Relaxed structures: CaSe

Hydrostatic pressure was applied to CaSe. The atoms and the lattice relaxed at each pressure.

CaSe (Fm-3m), relaxed in optB88-vdW (VASP):
{"group": "Fm-3m", "cell": {"a": 5.927}, "sites": [["Ca", "4a", 0, 0, 0], ["Se", "4b", 0, 0, 0.5]]}

CaSe (Fm-3m), relaxed in revPBE+D3(BJ) (CP2K):
{"group": "Fm-3m", "cell": {"a": 5.868}, "sites": [["Ca", "4a", 0, 0, 0], ["Se", "4b", 0, 0, 0.5]]}

CaSe (Fm-3m), at 1.5 GPa, relaxed in PBEsol (Quantum ESPRESSO):
{"group": "Fm-3m", "cell": {"a": 5.81}, "sites": [["Ca", "4a", 0, 0, 0], ["Se", "4b", 0, 0, 0.5]]}

CaSe (Fm-3m), at 1.5 GPa, relaxed in optB88-vdW (VASP):
{"group": "Fm-3m", "cell": {"a": 5.873}, "sites": [["Ca", "4a", 0, 0, 0], ["Se", "4b", 0, 0, 0.5]]}

CaSe (Fm-3m), at 1.5 GPa, relaxed in r2SCAN (VASP):
{"group": "Fm-3m", "cell": {"a": 5.887}, "sites": [["Ca", "4a", 0, 0, 0], ["Se", "4b", 0, 0, 0.5]]}

CaSe (Fm-3m), at 1.5 GPa, relaxed in revPBE+D3(BJ) (CP2K):
{"group": "Fm-3m", "cell": {"a": 5.815}, "sites": [["Ca", "4a", 0, 0, 0], ["Se", "4b", 0, 0, 0.5]]}

CaSe (Fm-3m), at 3 GPa, relaxed in PBEsol (Quantum ESPRESSO):
{"group": "Fm-3m", "cell": {"a": 5.762}, "sites": [["Ca", "4a", 0, 0, 0], ["Se", "4b", 0, 0, 0.5]]}

CaSe (Fm-3m), at 3 GPa, relaxed in optB88-vdW (VASP):
{"group": "Fm-3m", "cell": {"a": 5.824}, "sites": [["Ca", "4a", 0, 0, 0], ["Se", "4b", 0, 0, 0.5]]}

CaSe (Fm-3m), at 3 GPa, relaxed in r2SCAN (VASP):
{"group": "Fm-3m", "cell": {"a": 5.839}, "sites": [["Ca", "4a", 0, 0, 0], ["Se", "4b", 0, 0, 0.5]]}

CaSe (Fm-3m), at 3 GPa, relaxed in revPBE+D3(BJ) (CP2K):
{"group": "Fm-3m", "cell": {"a": 5.768}, "sites": [["Ca", "4a", 0, 0, 0], ["Se", "4b", 0, 0, 0.5]]}

CaSe (Fm-3m), at 6 GPa, relaxed in PBEsol (Quantum ESPRESSO):
{"group": "Fm-3m", "cell": {"a": 5.681}, "sites": [["Ca", "4a", 0, 0, 0], ["Se", "4b", 0, 0, 0.5]]}

CaSe (Fm-3m), at 6 GPa, relaxed in optB88-vdW (VASP):
{"group": "Fm-3m", "cell": {"a": 5.741}, "sites": [["Ca", "4a", 0, 0, 0], ["Se", "4b", 0, 0, 0.5]]}

CaSe (Fm-3m), at 6 GPa, relaxed in revPBE+D3(BJ) (CP2K):
{"group": "Fm-3m", "cell": {"a": 5.685}, "sites": [["Ca", "4a", 0, 0, 0], ["Se", "4b", 0, 0, 0.5]]}
